Crystal record: MgV5Ru6 (Immm)

The starting structure is a calculated one from the Alexandria database (agm006075439).

We optimised the atoms and lattice with plane-wave r2SCAN in our DFT code, keeping the symmetry. We then ran the hybrid HSE06 (our DFT code) on the result. For comparison we relaxed it with PBEsol (our DFT code) and the machine-learned potential MACE-MPA-0.

Computing times, on virtual CPUs of a shared AMD EPYC server
Method | k-points | One run
r2SCAN (our DFT code) | 8×8×8 | 1.9 min on 1 CPU
r2SCAN (VASP) | 8×8×8 | not given
PBEsol (our DFT code) | 8×8×8 | 95 s on 1 CPU
r2SCAN+rVV10 (our DFT code) | 8×8×8 | 61 s on 2 CPUs
HSE06 (our DFT code) | 8×8×8 | 82 s on 16 CPUs
HSE12s (our DFT code) | 8×8×8 | 2 min on 16 CPUs
MACE-MPA-0 | n/a | under 1 s on 1 CPU
One run is the wall time to compute the 12-atom cell from scratch, at fixed geometry with those k-points, plus any analysis of its bands, orbitals and charges, which differs between methods.

HSE06 tends to make a metal's bands too wide and its moments too large, so a GGA is often nearer to measurement. The density of states is a broadened average over interpolated bands, and can be 20% or more from the value at the Fermi level itself.

data_MgV5Ru6
_symmetry_space_group_name_H-M 'Immm'
_symmetry_Int_Tables_number 71
_cell_length_a 4.244
_cell_length_b 5.995
_cell_length_c 12.679
_cell_angle_alpha 90
_cell_angle_beta 90
_cell_angle_gamma 90
loop_
_atom_site_label
_atom_site_fract_x
_atom_site_fract_y
_atom_site_fract_z
Mg1 0 0 0
V1 0 0.5 0
V2 0 0 0.3353
V3 0.5 0 0.1666
Ru1 0 0.2454 0.5
Ru2 0 0.252 0.1697

At 0 K, PBEsol finds no imaginary vibration at the zone centre.

Formation energy (eV/atom): r2SCAN gives −0.322, PBEsol gives −0.246, MACE-MPA-0 gives −0.286
Volume per atom (Å³): r2SCAN gives 13.44, PBEsol gives 13.24, MACE-MPA-0 gives 13.70
Bulk modulus (GPa): PBEsol gives 253, MACE-MPA-0 gives 230
Density of states within 0.4 eV of E_F (states/eV per atom): r2SCAN gives 1.06, HSE06 gives 0.79, PBEsol gives 1.11
Shear modulus (GPa): PBEsol gives 108, MACE-MPA-0 gives 98
Debye temperature from elasticity (K): PBEsol gives 481, MACE-MPA-0 gives 462
Highest phonon at Γ (cm⁻¹): PBEsol gives 380, MACE-MPA-0 gives 375

It has no band gap in r2SCAN, and the states at the Fermi level are mainly V d and Ru d. It has none in HSE06 or HSE12s either.